Relaxed structures: MgZn2O3

In MgZn2O3, every O atom was replaced by S, Se or Te. Each began in the structure of MgZn2O3, and the atoms and the lattice relaxed within its symmetry.

MgZn2Te3 (P3m1), relaxed in rSCAN (GPAW):
{"group": "P3m1", "cell": {"a": 4.39, "c": 10.837}, "sites": [["Mg", "1a", 0, 0, 0.9984], ["Te", "1a", 0, 0, 0.7397], ["Te", "1b", "1/3", "2/3", 0.4169], ["Te", "1c", "2/3", "1/3", 0.0952], ["Zn", "1b", "1/3", "2/3", 0.6604], ["Zn", "1c", "2/3", "1/3", 0.3394]]}
